Relaxed structures: Li5PS

One point defect at a time was put into Li5PS: P vacancy; S vacancy. The perfect cell has 56 atoms. Its lattice was held, and the atoms relaxed.

Li5PS (P4/mmm), relaxed in PBEsol (GPAW):
{"group": "P4/mmm", "cell": {"a": 4.066, "c": 5.992}, "sites": [["Li", "1a", 0, 0, 0], ["Li", "4i", 0, 0.5, 0.27], ["P", "1c", 0.5, 0.5, 0], ["S", "1b", 0, 0, 0.5]]}

A neutral P vacancy in Li5PS (P4/mmm), 56-atom cell, relaxed in r2SCAN (our DFT code):
{"group": "I4/mmm", "cell": {"a": 11.497, "c": 11.973}, "sites": [["Li", "8i", 0, 0.2708, 0], ["Li", "8j", 0, 0.2475, 0.5], ["Li", "16m", 0.124, 0.124, 0.3642], ["Li", "16m", 0.13, 0.13, 0.132], ["Li", "32o", 0.1234, 0.3725, 0.3639], ["P", "2b", 0, 0, 0.5], ["P", "4c", 0, 0.5, 0], ["P", "8h", 0.2493, 0.2493, 0.5], ["S", "16n", 0, 0.2487, 0.2465]]}

A neutral P vacancy in Li5PS (P4/mmm), 56-atom cell, relaxed in PBEsol (GPAW):
{"group": "I4/mmm", "cell": {"a": 11.5, "c": 11.984}, "sites": [["Li", "8i", 0, 0.2701, 0], ["Li", "8j", 0, 0.2472, 0.5], ["Li", "16m", 0.1241, 0.1241, 0.3639], ["Li", "16m", 0.1298, 0.1298, 0.132], ["Li", "32o", 0.1232, 0.3725, 0.3639], ["P", "2b", 0, 0, 0.5], ["P", "4c", 0, 0.5, 0], ["P", "8h", 0.2493, 0.2493, 0.5], ["S", "16n", 0, 0.2486, 0.2461]]}

A neutral S vacancy in Li5PS (P4/mmm), 56-atom cell, relaxed in r2SCAN (our DFT code):
{"group": "I4/mmm", "cell": {"a": 11.497, "c": 11.973}, "sites": [["Li", "4d", 0, 0.5, 0.25], ["Li", "4e", 0, 0, 0.2447], ["Li", "8f", 0.25, 0.25, 0.25], ["Li", "16m", 0.1242, 0.1242, 0.3835], ["Li", "16m", 0.1258, 0.1258, 0.1146], ["Li", "32o", 0.1246, 0.3744, 0.385], ["P", "16n", 0, 0.2497, 0.2498], ["S", "2a", 0, 0, 0], ["S", "4c", 0, 0.5, 0], ["S", "8h", 0.2487, 0.2487, 0.5]]}

A neutral S vacancy in Li5PS (P4/mmm), 56-atom cell, relaxed in PBEsol (GPAW):
{"group": "I4/mmm", "cell": {"a": 11.5, "c": 11.984}, "sites": [["Li", "4d", 0, 0.5, 0.25], ["Li", "4e", 0, 0, 0.2433], ["Li", "8f", 0.25, 0.25, 0.25], ["Li", "16m", 0.1238, 0.1238, 0.3838], ["Li", "16m", 0.1261, 0.1261, 0.1143], ["Li", "32o", 0.1245, 0.3743, 0.385], ["P", "16n", 0, 0.2496, 0.2497], ["S", "2a", 0, 0, 0], ["S", "4c", 0, 0.5, 0], ["S", "8h", 0.2483, 0.2483, 0.5]]}
